Monoclinic Nb4WAl from first principles

This crystal was derived from Mo5Al (C2/m) by replacing 20% of the Mo by W in an ordered pattern, then replacing Mo by Nb.

r2SCAN: meta-GGA DFT (our DFT code), gave the structure
HSE06: hybrid DFT (our DFT code), relaxed for itself
PBEsol: plane-wave DFT (our DFT code), relaxed for itself
PET-OMat-S: machine-learned potential, relaxed for itself

Computing times, on virtual CPUs of a shared AMD EPYC server
Method | k-points | One run
r2SCAN (our DFT code) | 13×13×7 | 2.1 min on 1 CPU
r2SCAN (VASP) | 13×13×7 | not given
PBEsol (our DFT code) | 13×13×7 | 72 s on 1 CPU
r2SCAN-L (VASP) | 13×13×7 | not given
revTPSS (VASP) | 13×13×7 | not given
HSE06 (our DFT code) | 11×11×6 | 88 s on 8 CPUs
HSE12s (our DFT code) | 11×11×6 | 2 min on 8 CPUs
PET-OMat-S | n/a | under 1 s on 1 CPU
PBEsol+DMFT (w2dynamics) | 10×10×6 | not given
One run is the wall time to compute the 6-atom cell from scratch, at fixed geometry with those k-points, plus any analysis of its bands, orbitals and charges, which differs between methods. DMFT's k-points and times are for primitive cells, which can have fewer atoms, and one run covers its bands and all the iterations of its loop.

HSE06 tends to make a metal's bands too wide and its moments too large, so a GGA is often nearer to measurement. The density of states is a broadened average over interpolated bands, and can be 20% or more from the value at the Fermi level itself.

The crystal is monoclinic (C2/m). Its primitive cell in extended XYZ format, in Å:
6
Lattice="-1.6626 -5.0006 0.0494 1.6626 -5.0006 0.0494 0 1.99 6.2579" pbc="T T T"
Al 0 0.995 3.129
W 0 0 0
Nb 0 -1.947 4.253
Nb 0 -6.064 2.104
Nb 0 -3.093 1.08
Nb 0 -4.919 5.277

Formation energy (eV/atom): r2SCAN gives −0.063, HSE06 gives −0.075, PBEsol gives −0.038, PET-OMat-S gives −0.049
Volume per atom (Å³): r2SCAN gives 17.40, HSE06 gives 17.26, PBEsol gives 16.99, PET-OMat-S gives 17.66
Bulk modulus (GPa): PET-OMat-S gives 166
Density of states within 0.4 eV of E_F (states/eV per atom): r2SCAN gives 0.90, HSE06 gives 0.73, PBEsol gives 0.95

It has no band gap in r2SCAN, and the states at the Fermi level are mainly Nb d. It has none in HSE06 or HSE12s either. Dynamical mean-field theory (PBEsol+DMFT in w2dynamics; U = 3 eV and J = 0.48 eV on Nb d) describes the paramagnet at 600 K. Such results depend on U and J. The paramagnet is a Fermi liquid. It has a mass enhancement of 1.1 and no large unscreened d moment.

At 0 K, PET-OMat-S finds no imaginary vibration in a supercell of 48 atoms.